Relaxed structures: CaMgCu

One point defect at a time was put into CaMgCu: Mg vacancy; Cu vacancy (next to 6 Ca and 3 Mg); Ca interstitial. The perfect cell has 27 atoms. Its lattice was held, and the atoms relaxed.

CaMgCu (P31m), relaxed in r2SCAN:
{"group": "P31m", "cell": {"a": 7.568, "c": 4.115}, "sites": [["Ca", "3c", 0, 0.5886, 0.9998], ["Cu", "1a", 0, 0, 0.0004], ["Cu", "2b", "1/3", "2/3", 0.5002], ["Mg", "3c", 0, 0.2423, 0.5]]}

CaMgCu (P31m), relaxed in PBEsol:
{"group": "P31m", "cell": {"a": 7.493, "c": 4.079}, "sites": [["Ca", "3c", 0, 0.5891, 0.9998], ["Cu", "1a", 0, 0, 0.0003], ["Cu", "2b", "1/3", "2/3", 0.5002], ["Mg", "3c", 0, 0.2443, 0.5]]}

A neutral Mg vacancy in CaMgCu (P31m), 27-atom cell, relaxed in r2SCAN:
26
Lattice="-3.7839 6.554 4.1153 -3.7839 -6.554 4.1153 7.5679 0 4.1153" pbc="T T T"
Mg -0.853 -1.608 2.063
Mg 1.819 -0.065 2.063
Ca -3.016 0.088 4.015
Ca 1.432 2.656 4.015
Ca -2.195 3.801 4.003
Cu -3.731 6.463 4.062
Ca -2.264 -3.873 4.165
Ca 1.565 -2.711 4.157
Cu 0.044 -0.077 4.167
Ca 4.486 0.024 4.165
Cu -3.693 -1.903 6.121
Cu 3.494 2.247 6.121
Cu -0.012 -4.386 6.224
Cu 3.804 -2.182 6.224
Mg -0.904 -1.598 6.218
Mg 1.837 -0.016 6.218
Mg -0.91 1.577 6.213
Cu -3.748 2.186 6.159
Cu -0.019 4.339 6.159
Cu 0.002 -0.004 8.244
Ca 1.593 -2.76 8.307
Ca -3.138 0.031 8.267
Ca 1.542 2.733 8.267
Mg -0.953 -1.599 10.242
Mg 1.861 0.025 10.242
Mg -0.906 1.569 10.283

A neutral Mg vacancy in CaMgCu (P31m), 27-atom cell, relaxed in PBEsol:
26
Lattice="-3.7463 6.4888 4.079 -3.7463 -6.4888 4.079 7.4926 0 4.079" pbc="T T T"
Mg -0.858 -1.598 2.044
Mg 1.813 -0.056 2.044
Ca -2.985 0.089 3.981
Ca 1.415 2.63 3.981
Ca -2.17 3.758 3.961
Cu -3.698 6.404 4.029
Ca -2.247 -3.838 4.134
Ca 1.546 -2.678 4.117
Cu 0.039 -0.068 4.125
Ca 4.447 0.027 4.134
Cu -3.657 -1.903 6.066
Cu -3.717 2.168 6.105
Cu 3.476 2.216 6.066
Cu -0.019 4.303 6.105
Cu -0.008 -4.34 6.169
Cu 3.763 -2.163 6.169
Mg -0.895 -1.595 6.163
Mg 1.829 -0.022 6.163
Mg -0.91 1.577 6.159
Ca 1.581 -2.739 8.244
Ca -3.101 0.031 8.189
Cu 0.002 -0.004 8.172
Ca 1.523 2.701 8.189
Mg -0.953 -1.593 10.152
Mg 1.856 0.029 10.152
Mg -0.906 1.569 10.19

A neutral Cu vacancy (next to 6 Ca and 3 Mg) in CaMgCu (P31m), 27-atom cell, relaxed in r2SCAN:
{"group": "R3", "cell": {"a": 13.108, "c": 12.346}, "sites": [["Ca", "9b", 0.0579, 0.8626, 0.9977], ["Ca", "9b", 0.0585, 0.8624, 0.3351], ["Ca", "9b", 0.0595, 0.8614, 0.6676], ["Cu", "3a", 0, 0, 0.168], ["Cu", "3a", 0, 0, 0.8307], ["Cu", "9b", 0.0006, 0.3324, 0], ["Cu", "9b", 0.0034, 0.6687, 0.1666], ["Mg", "9b", 0.1548, 0.4021, 0.1676], ["Mg", "9b", 0.1608, 0.4134, 0.4985], ["Mg", "9b", 0.1651, 0.4155, 0.834]]}

A neutral Cu vacancy (next to 6 Ca and 3 Mg) in CaMgCu (P31m), 27-atom cell, relaxed in PBEsol:
{"group": "R3", "cell": {"a": 12.978, "c": 12.237}, "sites": [["Ca", "9b", 0.0583, 0.8628, 0.998], ["Ca", "9b", 0.0589, 0.8624, 0.3348], ["Ca", "9b", 0.0598, 0.8614, 0.6675], ["Cu", "3a", 0, 0, 0.168], ["Cu", "3a", 0, 0, 0.8307], ["Cu", "9b", 0.0004, 0.3324, 0], ["Cu", "9b", 0.0028, 0.6682, 0.1666], ["Mg", "9b", 0.1567, 0.4039, 0.1674], ["Mg", "9b", 0.1623, 0.4142, 0.4987], ["Mg", "9b", 0.1658, 0.4159, 0.8341]]}
